Relaxed structures: CdHgZnS3

One point defect at a time was put into CdHgZnS3: Zn vacancy; Cd-on-Hg antisite. The perfect cell has 24 atoms. Its lattice was held, and the atoms relaxed.

A neutral Zn vacancy in CdHgZnS3 (P3m1), 24-atom cell, spin-polarized, relaxed in PBE (Quantum ESPRESSO):
{"group": "P3m1", "cell": {"a": 8.171, "c": 10.077}, "sites": [["Cd", "1a", 0, 0, 0.6793], ["Cd", "3d", 0.5014, 0.0027, 0.6827], ["Hg", "1c", "2/3", "1/3", 0.3235], ["Hg", "3d", 0.1751, 0.3502, 0.329], ["S", "1a", 0, 0, 0.9336], ["S", "1b", "1/3", "2/3", 0.2148], ["S", "1c", "2/3", "1/3", 0.5788], ["S", "3d", 0.1675, 0.335, 0.5836], ["S", "3d", 0.3288, 0.1644, 0.2337], ["S", "3d", 0.5071, 0.0143, 0.9322], ["Zn", "3d", 0.3419, 0.171, 0.996]]}

A neutral Cd-on-Hg antisite in CdHgZnS3 (P3m1), 24-atom cell, relaxed in PBE (Quantum ESPRESSO):
{"group": "P3m1", "cell": {"a": 8.171, "c": 10.077}, "sites": [["Cd", "1a", 0, 0, 0.3279], ["Cd", "1b", "1/3", "2/3", 0.6771], ["Cd", "3d", 0.3323, 0.1661, 0.6765], ["Hg", "3d", 0.0004, 0.5002, 0.3292], ["S", "1a", 0, 0, 0.5808], ["S", "1b", "1/3", "2/3", 0.9315], ["S", "1c", "2/3", "1/3", 0.2312], ["S", "3d", 0, 0.5, 0.5834], ["S", "3d", 0.1656, 0.3312, 0.2321], ["S", "3d", 0.3332, 0.1666, 0.9309], ["Zn", "1c", "2/3", "1/3", 0.9981], ["Zn", "3d", 0.1667, 0.3335, 0.999]]}
